Computed properties of Li2PbGeCl6 (R3)

The starting structure is a calculated one from the Alexandria database (agm004947409).

The geometry is from PBEsol (VASP, 520 eV cutoff) under symmetry constraints. Values from the hybrid HSE06 (VASP), the machine-learned potential PET-OMAD-S and r2SCAN (GPAW) follow a separate relaxation.

Computing times, on virtual CPUs of a shared Intel Xeon server
Method | k-points | One run
PBEsol (VASP) | 5×5×5 | not given
r2SCAN (GPAW) | 5×5×5 | 5.9 min on 6 CPUs
r2SCANh (VASP) | 3×3×3 | not given
HSE06 (VASP) | 3×3×3 | not given
PET-OMAD-S | n/a | under 1 s on 1 CPU
One run is the wall time to compute the 10-atom cell from scratch, at fixed geometry with those k-points, plus any analysis of its bands, orbitals and charges, which differs between methods. Semilocal runs correct the energies, forces and stresses of HSE06 (VASP) for a coarse k-mesh, and a single run's time leaves them out.

Spin-orbit coupling is left out of the properties listed below, though the crystal holds Pb. The HSE06 k-mesh is coarse, which can put its gap about 0.05 eV off.

The crystal is trigonal (R3). Its primitive cell in extended XYZ format, in Å:
10
Lattice="3.3668 1.9438 5.9245 -3.3668 1.9438 5.9245 0 -3.8876 5.9245" pbc="T T T"
Li 0 0 0.026
Li 0 0 9.198
Cl -0.806 2.001 10.328
Cl 2.136 -0.303 10.328
Cl -1.33 -1.698 10.328
Cl 0.62 -1.848 7.302
Cl -1.911 0.387 7.302
Cl 1.291 1.461 7.302
Ge 0 0 5.734
Pb 0 0 14.364

Li has 6 Cl at 2.44 to 2.72 Å; Ge has 6 Cl at 2.50 to 2.89 Å; Pb has 6 Cl at 2.79 to 2.97 Å.

At 0 K, PBEsol finds no imaginary vibration at the zone centre.

Band gap (eV): PBEsol gives 3.46, HSE06 gives 4.76, r2SCAN gives 4.12
Formation energy (eV/atom): PBEsol gives −1.335, HSE06 gives −1.357, PET-OMAD-S gives −1.331, r2SCAN gives −1.486
Volume per atom (Å³): PBEsol gives 23.26, HSE06 gives 25.67, PET-OMAD-S gives 23.51, r2SCAN gives 24.61
Mean static permittivity: PBEsol gives 18.0
Bulk modulus (GPa): PBEsol gives 19, PET-OMAD-S gives 18, r2SCAN gives 15
Harmonic-mean electron mass (m_e): PBEsol gives 1.164

In PBEsol the gap is indirect; the valence edge is mainly Cl p; the conduction edge is mainly Pb p and Ge p.